Relaxed structures: InGa3Se3S

One point defect at a time was put into InGa3Se3S: Ga vacancy (next to 1 Ga and 3 Se); Ga vacancy (next to 1 In and 3 Se); Ga-on-Se antisite (site 1 of 3). The perfect cell has 32 atoms. Its lattice was held, and the atoms relaxed.

InGa3Se3S (R3m), relaxed in r2SCAN+D3(BJ):
{"group": "R3m", "cell": {"a": 3.772, "c": 48.598}, "sites": [["Ga", "3a", 0, 0, 0.026], ["Ga", "3a", 0, 0, 0.5278], ["Ga", "3a", 0, 0, 0.9759], ["In", "3a", 0, 0, 0.4742], ["S", "3a", 0, 0, 0.7128], ["Se", "3a", 0, 0, 0.1121], ["Se", "3a", 0, 0, 0.2182], ["Se", "3a", 0, 0, 0.619]]}

InGa3Se3S (R3m), relaxed in rVV10:
{"group": "R3m", "cell": {"a": 3.863, "c": 48.324}, "sites": [["Ga", "3a", 0, 0, 0.0267], ["Ga", "3a", 0, 0, 0.5284], ["Ga", "3a", 0, 0, 0.9753], ["In", "3a", 0, 0, 0.4735], ["S", "3a", 0, 0, 0.7138], ["Se", "3a", 0, 0, 0.1109], ["Se", "3a", 0, 0, 0.2195], ["Se", "3a", 0, 0, 0.6178]]}

InGa3Se3S (R3m), relaxed in r2SCAN+rVV10:
{"group": "R3m", "cell": {"a": 3.772, "c": 48.574}, "sites": [["Ga", "3a", 0, 0, 0.0241], ["Ga", "3a", 0, 0, 0.4721], ["Ga", "3a", 0, 0, 0.974], ["In", "3a", 0, 0, 0.5258], ["S", "3a", 0, 0, 0.2872], ["Se", "3a", 0, 0, 0.3811], ["Se", "3a", 0, 0, 0.7817], ["Se", "3a", 0, 0, 0.888]]}

A neutral Ga vacancy (next to 1 Ga and 3 Se) in InGa3Se3S (R3m), 32-atom cell, relaxed in r2SCAN+D3(BJ):
{"group": "R3m", "cell": {"a": 7.545, "c": 48.598}, "sites": [["Ga", "3a", 0, 0, 0.473], ["Ga", "3a", 0, 0, 0.9495], ["Ga", "9b", 0.0032, 0.5016, 0.473], ["Ga", "9b", 0.0117, 0.5058, 0.9762], ["Ga", "9b", 0.1718, 0.3435, 0.3599], ["In", "3a", 0, 0, 0.5265], ["In", "9b", 0.1677, 0.3354, 0.8603], ["S", "3a", 0, 0, 0.2868], ["S", "9b", 0.0107, 0.5053, 0.2866], ["Se", "3a", 0, 0, 0.3807], ["Se", "3a", 0, 0, 0.7822], ["Se", "3a", 0, 0, 0.8902], ["Se", "9b", 0.0009, 0.5004, 0.783], ["Se", "9b", 0.1671, 0.3342, 0.2224], ["Se", "9b", 0.1741, 0.3482, 0.7129]]}

A neutral Ga vacancy (next to 1 Ga and 3 Se) in InGa3Se3S (R3m), 32-atom cell, relaxed in rVV10:
{"group": "R3m", "cell": {"a": 7.726, "c": 48.324}, "sites": [["Ga", "3a", 0, 0, 0.4714], ["Ga", "3a", 0, 0, 0.9519], ["Ga", "9b", 0.0031, 0.5016, 0.4712], ["Ga", "9b", 0.0127, 0.5064, 0.9771], ["Ga", "9b", 0.1733, 0.3467, 0.3626], ["In", "3a", 0, 0, 0.5265], ["In", "9b", 0.168, 0.3359, 0.8599], ["S", "3a", 0, 0, 0.2868], ["S", "9b", 0.0103, 0.5051, 0.2866], ["Se", "3a", 0, 0, 0.3829], ["Se", "3a", 0, 0, 0.7796], ["Se", "3a", 0, 0, 0.8898], ["Se", "9b", 0.0005, 0.5003, 0.7806], ["Se", "9b", 0.1668, 0.3336, 0.2227], ["Se", "9b", 0.1789, 0.3578, 0.7134]]}

A neutral Ga vacancy (next to 1 Ga and 3 Se) in InGa3Se3S (R3m), 32-atom cell, relaxed in r2SCAN+rVV10:
{"group": "R3m", "cell": {"a": 7.544, "c": 48.574}, "sites": [["Ga", "3a", 0, 0, 0.0504], ["Ga", "3a", 0, 0, 0.5272], ["Ga", "9b", 0.0103, 0.5052, 0.9733], ["Ga", "9b", 0.1683, 0.3365, 0.8605], ["Ga", "9b", 0.1725, 0.345, 0.357], ["In", "3a", 0, 0, 0.4735], ["In", "9b", 0.0022, 0.5011, 0.4732], ["S", "3a", 0, 0, 0.7132], ["S", "9b", 0.1722, 0.3444, 0.0467], ["Se", "3a", 0, 0, 0.1099], ["Se", "3a", 0, 0, 0.218], ["Se", "3a", 0, 0, 0.6191], ["Se", "9b", 0.0008, 0.5004, 0.1109], ["Se", "9b", 0.0159, 0.5079, 0.6203], ["Se", "9b", 0.1671, 0.3341, 0.5505]]}

A neutral Ga vacancy (next to 1 In and 3 Se) in InGa3Se3S (R3m), 32-atom cell, relaxed in r2SCAN+D3(BJ):
{"group": "R3m", "cell": {"a": 7.545, "c": 48.598}, "sites": [["Ga", "3a", 0, 0, 0.4749], ["Ga", "3a", 0, 0, 0.5252], ["Ga", "9b", 0.0004, 0.5002, 0.4751], ["Ga", "9b", 0.0009, 0.5005, 0.5255], ["Ga", "9b", 0.0062, 0.5031, 0.9725], ["In", "3a", 0, 0, 0.0028], ["In", "9b", 0.0162, 0.5081, 0.0263], ["S", "3a", 0, 0, 0.788], ["S", "9b", 0.0007, 0.5004, 0.7883], ["Se", "3a", 0, 0, 0.2807], ["Se", "3a", 0, 0, 0.392], ["Se", "3a", 0, 0, 0.8827], ["Se", "9b", 0.1671, 0.3342, 0.2156], ["Se", "9b", 0.181, 0.362, 0.6245], ["Se", "9b", 0.1872, 0.3745, 0.7118]]}

A neutral Ga vacancy (next to 1 In and 3 Se) in InGa3Se3S (R3m), 32-atom cell, relaxed in rVV10:
{"group": "R3m", "cell": {"a": 7.726, "c": 48.324}, "sites": [["Ga", "3a", 0, 0, 0.4741], ["Ga", "3a", 0, 0, 0.5257], ["Ga", "9b", 0.0005, 0.5003, 0.4742], ["Ga", "9b", 0.0011, 0.5005, 0.526], ["Ga", "9b", 0.0027, 0.5014, 0.9719], ["In", "3a", 0, 0, 0.0029], ["In", "9b", 0.0117, 0.5059, 0.0273], ["S", "3a", 0, 0, 0.7866], ["S", "9b", 0.0008, 0.5004, 0.787], ["Se", "3a", 0, 0, 0.2801], ["Se", "3a", 0, 0, 0.3927], ["Se", "3a", 0, 0, 0.8839], ["Se", "9b", 0.1671, 0.3342, 0.2167], ["Se", "9b", 0.181, 0.362, 0.6228], ["Se", "9b", 0.1876, 0.3753, 0.7136]]}

A neutral Ga vacancy (next to 1 In and 3 Se) in InGa3Se3S (R3m), 32-atom cell, relaxed in r2SCAN+rVV10:
{"group": "R3m", "cell": {"a": 7.544, "c": 48.574}, "sites": [["Ga", "3a", 0, 0, 0.0252], ["Ga", "3a", 0, 0, 0.9749], ["Ga", "9b", 0.1669, 0.3338, 0.3583], ["Ga", "9b", 0.1672, 0.3343, 0.3079], ["Ga", "9b", 0.1698, 0.3397, 0.8608], ["In", "3a", 0, 0, 0.4972], ["In", "9b", 0.1749, 0.3498, 0.807], ["S", "3a", 0, 0, 0.7122], ["S", "9b", 0.1671, 0.3342, 0.0452], ["Se", "3a", 0, 0, 0.1078], ["Se", "3a", 0, 0, 0.2194], ["Se", "3a", 0, 0, 0.6173], ["Se", "9b", 0.001, 0.5005, 0.6177], ["Se", "9b", 0.0289, 0.5145, 0.2089], ["Se", "9b", 0.0413, 0.5206, 0.1214]]}

A neutral Ga-on-Se antisite (site 1 of 3) in InGa3Se3S (R3m), 32-atom cell, spin-polarized, relaxed in r2SCAN+D3(BJ):
{"group": "R3m", "cell": {"a": 7.545, "c": 48.598}, "sites": [["Ga", "3a", 0, 0, 0.4745], ["Ga", "3a", 0, 0, 0.5249], ["Ga", "3a", 0, 0, 0.8719], ["Ga", "3a", 0, 0, 0.9723], ["Ga", "9b", 0.1668, 0.3336, 0.3049], ["Ga", "9b", 0.1706, 0.3412, 0.8082], ["Ga", "9b", 0.1768, 0.3537, 0.8586], ["In", "3a", 0, 0, 0.026], ["In", "9b", 0.1672, 0.3344, 0.3587], ["S", "3a", 0, 0, 0.7897], ["S", "9b", 0.168, 0.3361, 0.1205], ["Se", "3a", 0, 0, 0.2814], ["Se", "3a", 0, 0, 0.3872], ["Se", "9b", 0.0013, 0.5006, 0.3877], ["Se", "9b", 0.1677, 0.3353, 0.2162], ["Se", "9b", 0.1678, 0.3357, 0.6146]]}

A neutral Ga-on-Se antisite (site 1 of 3) in InGa3Se3S (R3m), 32-atom cell, spin-polarized, relaxed in rVV10:
{"group": "R3m", "cell": {"a": 7.726, "c": 48.324}, "sites": [["Ga", "3a", 0, 0, 0.4735], ["Ga", "3a", 0, 0, 0.5251], ["Ga", "3a", 0, 0, 0.881], ["Ga", "3a", 0, 0, 0.9716], ["Ga", "9b", 0.1668, 0.3337, 0.3038], ["Ga", "9b", 0.1671, 0.3341, 0.8075], ["Ga", "9b", 0.17, 0.3401, 0.8596], ["In", "3a", 0, 0, 0.0266], ["In", "9b", 0.1672, 0.3345, 0.359], ["S", "3a", 0, 0, 0.7868], ["S", "9b", 0.1673, 0.3346, 0.1198], ["Se", "3a", 0, 0, 0.2797], ["Se", "3a", 0, 0, 0.3881], ["Se", "9b", 0.0016, 0.5008, 0.3887], ["Se", "9b", 0.1673, 0.3347, 0.2166], ["Se", "9b", 0.1687, 0.3374, 0.6128]]}

A neutral Ga-on-Se antisite (site 1 of 3) in InGa3Se3S (R3m), 32-atom cell, spin-polarized, relaxed in r2SCAN+rVV10:
{"group": "R3m", "cell": {"a": 7.544, "c": 48.574}, "sites": [["Ga", "3a", 0, 0, 0.0255], ["Ga", "3a", 0, 0, 0.5277], ["Ga", "3a", 0, 0, 0.6278], ["Ga", "3a", 0, 0, 0.975], ["Ga", "9b", 0.0003, 0.5002, 0.5285], ["Ga", "9b", 0.0078, 0.5039, 0.0252], ["Ga", "9b", 0.0202, 0.5101, 0.9747], ["In", "3a", 0, 0, 0.474], ["In", "9b", 0.0012, 0.5006, 0.4747], ["S", "3a", 0, 0, 0.7104], ["S", "9b", 0.0027, 0.5014, 0.7129], ["Se", "3a", 0, 0, 0.1128], ["Se", "3a", 0, 0, 0.2187], ["Se", "9b", 0.0021, 0.501, 0.617], ["Se", "9b", 0.0025, 0.5012, 0.2189], ["Se", "9b", 0.1673, 0.3347, 0.4455]]}
